Computed properties of CdAg2ZrS4 (I-4)

CdAg2ZrS4 was built from MgAg2TiS4 (I-4) by replacing Mg by Cd, then replacing Ti by Zr.

How was it computed?
We optimised the atoms and lattice with plane-wave r2SCAN in our DFT code, keeping the symmetry. For comparison we relaxed it with the hybrid HSE06 (our DFT code) and PBEsol (our DFT code).

Computing times, on virtual CPUs of a shared AMD EPYC server
Method | k-points | One run
r2SCAN (our DFT code) | 9×9×9 | 3.6 min on 1 CPU
PBEsol (our DFT code) | 9×9×9 | 2.2 min on 1 CPU
OFR2 (VASP) | 9×9×9 | not given
r2SCAN+rVV10 (our DFT code) | 9×9×9 | 1.8 min on 1 CPU
HSE06 (our DFT code) | 9×9×9 | 83 s on 16 CPUs
RPA@r2SCAN (VASP) | n/a | not given
One run is the wall time to compute the 8-atom cell from scratch, at fixed geometry with those k-points, plus any analysis of its bands, orbitals and charges, which differs between methods. The RPA's time for a cell covers about twenty starts of its program, on the primitive cell and several k-meshes, which count as one run.

The formation energy's elemental references include the S8 molecule.

Where are the atoms?
The crystal is tetragonal (I-4). Its primitive cell in extended XYZ format, in Å:
8
Lattice="-2.929 2.929 5.7524 2.929 -2.929 5.7524 2.929 2.929 -5.7524" pbc="T T T"
Cd 0 0 5.752
S 1.517 -1.396 7.234
S 1.533 1.412 -1.482
S 1.412 4.325 1.482
S 1.396 1.517 4.271
Zr 0 2.929 2.876
Ag 0 0 0
Ag 2.929 0 2.876

Zr has 4 S at 2.43 Å; Cd has 4 S at 2.54 Å; Ag has 4 S at 2.56 to 2.57 Å.

What is known of its stability?
At 0 K, r2SCAN finds no imaginary vibration at the zone centre. The RPA's numerical error is about 5 meV per atom in a crystal with a clear gap and 15 in one without, or at times three times that, so it doesn't resolve smaller differences. In RPA@r2SCAN (VASP), at the r2SCAN geometry, this crystal's formation energy from the elements is −0.846 eV/atom.

What does the calculation predict?
Property | r2SCAN | HSE06 | PBEsol
Band gap (eV) | 1.90 | 2.64 | 1.46
Formation energy (eV/atom) | −0.875 | −0.850 | −0.694
Volume per atom (Å³) | 24.68 | 24.97 | 23.68
Harmonic-mean electron mass (m_e) | 0.660 | 0.642 | n/a
Harmonic-mean hole mass (m_e) | 1.10 | 1.07 | n/a
Highest TO phonon at Γ (cm⁻¹) | 364 | n/a | 359

In r2SCAN the gap is indirect; the valence edge is mainly S p and Ag d; the conduction edge is mainly Zr d.